Relaxed structures: SnSi3C2Ge2

Biaxial strain was applied to SnSi3C2Ge2 in the (100) plane. Positive strain is tensile. Indices refer to the conventional cell of the ordered crystal (Pmm2). The atoms and the rest of the lattice relaxed, so that the only stress is the imposed one.

SnSi3C2Ge2 (Pmm2), unstable to distortion according to a learned potential, relaxed in PBEsol (GPAW):
{"group": "Pmm2", "cell": {"a": 3.778, "b": 6.453, "c": 5.346}, "sites": [["C", "1a", 0, 0, 0.9862], ["C", "1b", 0, 0.5, 0.0301], ["Ge", "2h", 0.5, 0.2144, 0.4638], ["Si", "1c", 0.5, 0, 0.8469], ["Si", "2g", 0, 0.2406, 0.1989], ["Sn", "1d", 0.5, 0.5, 0.8113]]}

SnSi3C2Ge2 (Pmm2), -2.4% biaxial strain in the (100) plane, relaxed in PBEsol (GPAW):
{"group": "Pmm2", "cell": {"a": 3.862, "b": 6.298, "c": 5.218}, "sites": [["C", "1a", 0, 0, 0.9801], ["C", "1b", 0, 0.5, 0.0262], ["Ge", "2h", 0.5, 0.2136, 0.459], ["Si", "1c", 0.5, 0, 0.8572], ["Si", "2g", 0, 0.2395, 0.2001], ["Sn", "1d", 0.5, 0.5, 0.8183]]}

SnSi3C2Ge2 (Pmm2), -1.2% biaxial strain in the (100) plane, relaxed in PBEsol (GPAW):
{"group": "Pmm2", "cell": {"a": 3.811, "b": 6.376, "c": 5.282}, "sites": [["C", "1a", 0, 0, 0.9835], ["C", "1b", 0, 0.5, 0.0285], ["Ge", "2h", 0.5, 0.2145, 0.4621], ["Si", "1c", 0.5, 0, 0.8502], ["Si", "2g", 0, 0.2401, 0.1998], ["Sn", "1d", 0.5, 0.5, 0.8141]]}

SnSi3C2Ge2 (Pmm2), +1.2% biaxial strain in the (100) plane, relaxed in PBEsol (GPAW):
{"group": "Pmm2", "cell": {"a": 3.747, "b": 6.531, "c": 5.411}, "sites": [["C", "1a", 0, 0, 0.9886], ["C", "1b", 0, 0.5, 0.0316], ["Ge", "2h", 0.5, 0.214, 0.4652], ["Si", "1c", 0.5, 0, 0.8443], ["Si", "2g", 0, 0.241, 0.1981], ["Sn", "1d", 0.5, 0.5, 0.8089]]}

SnSi3C2Ge2 (Pmm2), +2.4% biaxial strain in the (100) plane, relaxed in PBEsol (GPAW):
{"group": "Pmm2", "cell": {"a": 3.716, "b": 6.608, "c": 5.475}, "sites": [["C", "1a", 0, 0, 0.9909], ["C", "1b", 0, 0.5, 0.0331], ["Ge", "2h", 0.5, 0.2136, 0.4663], ["Si", "1c", 0.5, 0, 0.8419], ["Si", "2g", 0, 0.2415, 0.1974], ["Sn", "1d", 0.5, 0.5, 0.8067]]}

SnSi3C2Ge2 (Pmm2), +2.4% biaxial strain in the (100) plane, other dimensions held, relaxed in PBEsol (GPAW):
{"group": "Pmm2", "cell": {"a": 3.778, "b": 6.608, "c": 5.475}, "sites": [["C", "1a", 0, 0, 0.9904], ["C", "1b", 0, 0.5, 0.0326], ["Ge", "2h", 0.5, 0.214, 0.4648], ["Si", "1c", 0.5, 0, 0.8429], ["Si", "2g", 0, 0.2413, 0.1978], ["Sn", "1d", 0.5, 0.5, 0.8089]]}
